Relaxed structures: Sr3CoZnO6

In Sr3CoZnO6, one Zn atom in 4 was replaced by Al, Cu or Ga. All runs used one cell of 44 atoms, in which the atoms and the lattice relaxed.

Sr3CoZnO6 (R-3c), spin-polarized, relaxed in r2SCAN:
{"group": "R-3c", "cell": {"a": 9.499, "c": 10.815}, "sites": [["Co", "6b", 0, 0, 0], ["O", "36f", 0.0195, 0.1672, 0.3925], ["Sr", "18e", 0, 0.3648, 0.25], ["Zn", "6a", 0, 0, 0.25]]}

Sr3CoZnO6 (R-3c), spin-polarized, relaxed in PBEsol:
{"group": "R-3c", "cell": {"a": 9.419, "c": 10.806}, "sites": [["Co", "6b", 0, 0, 0], ["O", "36f", 0.019, 0.1679, 0.3927], ["Sr", "18e", 0, 0.3643, 0.25], ["Zn", "6a", 0, 0, 0.25]]}

Al substituting for Zn in Sr3CoZnO6 (R-3c), 1 in 4, spin-polarized, relaxed in r2SCAN:
{"group": "R32", "cell": {"a": 9.512, "c": 21.4}, "sites": [["Al", "3a", 0, 0, 0], ["Co", "6c", 0, 0, 0.1222], ["Co", "6c", 0, 0, 0.3745], ["O", "18f", 0.0177, 0.8502, 0.4291], ["O", "18f", 0.0193, 0.1668, 0.6795], ["O", "18f", 0.0215, 0.1688, 0.1769], ["O", "18f", 0.0224, 0.8606, 0.9364], ["Sr", "9d", 0, 0.6324, 0], ["Sr", "9e", 0, 0.6321, 0.5], ["Sr", "18f", 0.0026, 0.366, 0.2501], ["Zn", "3b", 0, 0, 0.5], ["Zn", "6c", 0, 0, 0.2482]]}

Al substituting for Zn in Sr3CoZnO6 (R-3c), 1 in 4, spin-polarized, relaxed in PBEsol (doubtful):
{"group": "R32", "cell": {"a": 9.433, "c": 21.379}, "sites": [["Al", "3a", 0, 0, 0], ["Co", "6c", 0, 0, 0.1223], ["Co", "6c", 0, 0, 0.3744], ["O", "18f", 0.0176, 0.849, 0.429], ["O", "18f", 0.019, 0.1675, 0.6796], ["O", "18f", 0.0205, 0.1687, 0.1767], ["O", "18f", 0.0213, 0.8591, 0.9361], ["Sr", "9d", 0, 0.6323, 0], ["Sr", "9e", 0, 0.6332, 0.5], ["Sr", "18f", 0.0031, 0.3659, 0.2501], ["Zn", "3b", 0, 0, 0.5], ["Zn", "6c", 0, 0, 0.2485]]}

Cu substituting for Zn in Sr3CoZnO6 (R-3c), 1 in 4, spin-polarized, relaxed in r2SCAN (doubtful):
{"group": "C2", "cell": {"a": 15.554, "b": 9.5, "c": 9.01, "beta": 121.82}, "sites": [["Co", "4c", 0.1246, 0.871, 0.8753], ["Co", "4c", 0.1253, 0.3745, 0.3753], ["Cu", "2a", 0, 0.9259, 0], ["O", "4c", 0.0126, 0.4396, 0.7352], ["O", "4c", 0.0134, 0.939, 0.2306], ["O", "4c", 0.0822, 0.2172, 0.4506], ["O", "4c", 0.0869, 0.7108, 0.9439], ["O", "4c", 0.1031, 0.2811, 0.1739], ["O", "4c", 0.1031, 0.7832, 0.6706], ["O", "4c", 0.1434, 0.9648, 0.0762], ["O", "4c", 0.1476, 0.4685, 0.5765], ["O", "4c", 0.1665, 0.0321, 0.8021], ["O", "4c", 0.1685, 0.5317, 0.3001], ["O", "4c", 0.2368, 0.3101, 0.0139], ["O", "4c", 0.237, 0.8101, 0.5133], ["Sr", "2a", 0, 0.5159, 0], ["Sr", "2b", 0, 0.0107, 0.5], ["Sr", "4c", 0.0669, 0.6935, 0.382], ["Sr", "4c", 0.0681, 0.1972, 0.8836], ["Sr", "4c", 0.1833, 0.0576, 0.3683], ["Sr", "4c", 0.1838, 0.5557, 0.8635], ["Sr", "4c", 0.2484, 0.7377, 0.2475], ["Zn", "2b", 0, 0.3763, 0.5], ["Zn", "4c", 0.2498, 0.874, 0.7506]]}

Cu substituting for Zn in Sr3CoZnO6 (R-3c), 1 in 4, spin-polarized, relaxed in PBEsol:
{"group": "C2", "cell": {"a": 15.412, "b": 9.436, "c": 9.004, "beta": 122.26}, "sites": [["Co", "4c", 0.1246, 0.8709, 0.8763], ["Co", "4c", 0.1255, 0.3743, 0.3754], ["Cu", "2a", 0, 0.9265, 0], ["O", "4c", 0.0123, 0.9404, 0.2263], ["O", "4c", 0.0124, 0.4393, 0.7376], ["O", "4c", 0.0813, 0.2149, 0.4489], ["O", "4c", 0.0856, 0.7089, 0.9428], ["O", "4c", 0.1029, 0.7834, 0.6699], ["O", "4c", 0.1042, 0.2811, 0.1725], ["O", "4c", 0.1421, 0.9632, 0.0787], ["O", "4c", 0.1469, 0.4679, 0.5783], ["O", "4c", 0.1671, 0.0336, 0.8039], ["O", "4c", 0.1694, 0.5328, 0.3019], ["O", "4c", 0.2364, 0.8102, 0.5102], ["O", "4c", 0.2375, 0.3105, 0.0119], ["Sr", "2a", 0, 0.5155, 0], ["Sr", "2b", 0, 0.011, 0.5], ["Sr", "4c", 0.0669, 0.692, 0.3829], ["Sr", "4c", 0.0681, 0.1984, 0.8843], ["Sr", "4c", 0.1836, 0.5563, 0.8632], ["Sr", "4c", 0.1842, 0.059, 0.3687], ["Sr", "4c", 0.2486, 0.7373, 0.2483], ["Zn", "2b", 0, 0.3743, 0.5], ["Zn", "4c", 0.2493, 0.8759, 0.7498]]}

Ga substituting for Zn in Sr3CoZnO6 (R-3c), 1 in 4, spin-polarized, relaxed in r2SCAN:
{"group": "R32", "cell": {"a": 9.51, "c": 21.509}, "sites": [["Co", "6c", 0, 0, 0.124], ["Co", "6c", 0, 0, 0.3747], ["Ga", "3a", 0, 0, 0], ["O", "18f", 0.0183, 0.8508, 0.429], ["O", "18f", 0.0194, 0.167, 0.6792], ["O", "18f", 0.0205, 0.1682, 0.178], ["O", "18f", 0.0208, 0.8566, 0.9335], ["Sr", "9d", 0, 0.6321, 0], ["Sr", "9e", 0, 0.6333, 0.5], ["Sr", "18f", 0.0023, 0.3659, 0.2498], ["Zn", "3b", 0, 0, 0.5], ["Zn", "6c", 0, 0, 0.2491]]}

Ga substituting for Zn in Sr3CoZnO6 (R-3c), 1 in 4, spin-polarized, relaxed in PBEsol:
{"group": "R32", "cell": {"a": 9.429, "c": 21.504}, "sites": [["Co", "6c", 0, 0, 0.1241], ["Co", "6c", 0, 0, 0.3748], ["Ga", "3a", 0, 0, 0], ["O", "18f", 0.0181, 0.8496, 0.4289], ["O", "18f", 0.0193, 0.168, 0.6791], ["O", "18f", 0.0197, 0.1683, 0.1777], ["O", "18f", 0.0198, 0.8554, 0.933], ["Sr", "9d", 0, 0.6322, 0], ["Sr", "9e", 0, 0.6343, 0.5], ["Sr", "18f", 0.0028, 0.3655, 0.2499], ["Zn", "3b", 0, 0, 0.5], ["Zn", "6c", 0, 0, 0.2495]]}
